Relaxed structures: ZnTe

The amount of Ga in strained ZnTe was varied, by putting it in place of one Zn atom in cells of 36, 16 and 8 atoms. In each cell the atoms and the lattice normal to the strained plane relaxed.

Ga substituting for Zn in ZnTe (P63mc), under +1% of biaxial strain in the (0001) plane, 5.56% Ga, spin-polarized, relaxed in PBE (GPAW):
{"group": "R3m", "cell": {"a": 13.21, "c": 21.396}, "sites": [["Ga", "3a", 0, 0, 0.8913], ["Te", "3a", 0, 0, 0.096], ["Te", "3a", 0, 0, 0.4303], ["Te", "3a", 0, 0, 0.7614], ["Te", "9b", 0.218, 0.4359, 0.5976], ["Te", "9b", 0.2215, 0.1108, 0.5974], ["Te", "9b", 0.2218, 0.1109, 0.2634], ["Te", "18c", 0.0005, 0.3335, 0.097], ["Zn", "3a", 0, 0, 0.2216], ["Zn", "3a", 0, 0, 0.5554], ["Zn", "9b", 0.2212, 0.4425, 0.3895], ["Zn", "9b", 0.2217, 0.4435, 0.7233], ["Zn", "9b", 0.2218, 0.1109, 0.3889], ["Zn", "18c", 0.001, 0.3366, 0.8886]]}

Ga substituting for Zn in ZnTe (P63mc), under +1% of biaxial strain in the (0001) plane, 12.5% Ga, relaxed in PBE (GPAW):
16
Lattice="2.2016 -3.8133 7.169 -2.2016 3.8133 7.169 -8.8064 0 0" pbc="T T T"
Te -6.604 -1.271 2.731
Te -2.203 -1.259 2.691
Zn -6.605 1.295 3.574
Zn -2.204 1.27 3.607
Te -0.107 -2.604 6.231
Te -4.294 -2.606 6.251
Te -2.2 1.272 6.297
Te -6.606 1.397 6.251
Ga -6.607 -1.272 7.07
Zn -2.197 -1.259 7.191
Zn -8.817 2.536 7.218
Zn -4.391 2.54 7.191
Te -6.617 -1.278 9.902
Te -2.192 -1.278 9.86
Zn -6.584 1.259 10.743
Zn -2.223 1.259 10.728

Ga substituting for Zn in ZnTe (P63mc), under +1% of biaxial strain in the (0001) plane, 25% Ga, relaxed in PBE (GPAW):
8
Lattice="-4.4032 0 0 2.2016 3.8133 0 0 0 -14.6446" pbc="T T T"
Ga 0 2.542 -14.628
Te 0 2.542 -11.761
Zn -2.202 1.271 -10.869
Te -2.202 1.271 -8.19
Zn 0 2.542 -7.315
Te 0 2.542 -4.629
Zn -2.202 1.271 -3.775
Te -2.202 1.271 -1.074
